Crystal record: GaAl2PN4 (I-42m)

GaAl2PN4 was built from GaAl2BN4 (I-42m; itself made from GaAlN2 by substitution) by replacing B by P.

How was it computed?
PBEsol: plane-wave DFT (Quantum ESPRESSO), gave the structure
PET-OMat-S: machine-learned potential, relaxed for itself

Computing times, on virtual CPUs of a shared server
Method | k-points | One run
PBEsol (Quantum ESPRESSO) | 13×13×13 | 2.4 min on 8 CPUs
r2SCAN (VASP) | 13×13×13 | not given
PET-OMat-S | n/a | under 1 s on 1 CPU
One run is the wall time to compute the 8-atom cell from scratch, at fixed geometry with those k-points, plus any analysis of its bands, orbitals and charges, which differs between methods.

A machine-learned potential finds that this structure, once disturbed, distorts and gains at least 50 meV per atom. The density of states is a broadened average over interpolated bands, and can be 20% or more from the value at the Fermi level itself. The formation energy's elemental references include orthorhombic P.

Where are the atoms?
Tetragonal, I-42m (No. 121), with a = 4.764 Å, c = 7.773 Å
P 2a (0, 0, 0)
N 8i (0.192, 0.192, 0.133)
Al 4d (0, 1/2, 1/4)
Ga 2b (0, 0, 1/2)

What does the calculation predict?
Property | Method and value
Formation energy (eV/atom) | PBEsol gives −0.634, PET-OMat-S gives −0.583
Volume per atom (Å³) | PBEsol gives 11.03, PET-OMat-S gives 11.29
Density of states at E_F (states/eV per atom) | PBEsol gives 0.16

It has no band gap in PBEsol.

What is known of its stability?
At 0 K, PET-OMat-S finds it unstable, with imaginary vibration at the zone centre (down to 74i cm⁻¹).